ZrSnPtS6 (P-31c)

This crystal was built from HfSnPtS6 (P312; itself made from SnS2 by substitution) by rearranging the Sn and Hf atoms into a pattern of space group P-31c, then replacing Hf by Zr.

Method
VASP relaxed the cell in r2SCAN+rVV10, with PBE PAW potentials (S, Zr_sv, Sn_d, Pt), a 450 eV cutoff, Gaussian smearing of 0.02 eV. That geometry also served for the hybrid HSE06 (VASP).

Computing times, on virtual CPUs of a shared Intel Xeon server
Method | k-points | One run
r2SCAN+rVV10 (VASP) | 4×4×2 | not given
GLLB-SC (GPAW) | 4×4×2 | 4.8 min on 2 CPUs
SCAN+rVV10 (VASP) | 4×4×2 | not given
HSE06 (VASP) | 2×2×1 | not given
sX-LDA (VASP) | 2×2×1 | not given
One run is the wall time to compute the 18-atom cell from scratch, at fixed geometry with those k-points, plus any analysis of its bands, orbitals and charges, which differs between methods.

Spin-orbit coupling is left out of the properties listed below, though the crystal holds Pt. The formation energy's elemental references include the S8 molecule.

Structure
The crystal is trigonal (P-31c). Its primitive cell in extended XYZ format, in Å:
18
Lattice="6.2268 0 0 -3.1134 5.3925 0 0 0 11.9432" pbc="T T T"
S 5.059 1.805 1.424
S 5.059 1.767 7.396
S 1.168 1.767 4.547
S 1.168 1.805 10.519
S 2.124 3.461 1.424
S 2.157 3.48 7.396
S 4.07 3.48 4.547
S 4.102 3.461 10.519
S 2.157 0.092 1.424
S 2.124 0.111 7.396
S 4.102 0.111 4.547
S 4.07 0.092 10.519
Sn 0 3.583 0
Sn 3.113 5.381 5.972
Zr 0 3.583 5.972
Zr 3.113 5.381 0
Pt 3.113 1.786 0
Pt 3.113 1.786 5.972

Properties
Band gap (eV): r2SCAN+rVV10 gives 1.57, HSE06 gives 2.14
Formation energy (eV/atom): r2SCAN+rVV10 gives −0.907
Volume per atom (Å³): r2SCAN+rVV10 gives 22.28
Harmonic-mean electron mass (m_e): r2SCAN+rVV10 gives 2.262

In r2SCAN+rVV10 the gap is indirect; the valence edge is mainly S p. GLLB-SC in the program GPAW disagrees on the harmonic-mean electron mass, giving 1.135 m_e. Local-orbital optB88-vdW in the program SIESTA disagrees on the harmonic-mean electron mass, giving 1.545 m_e.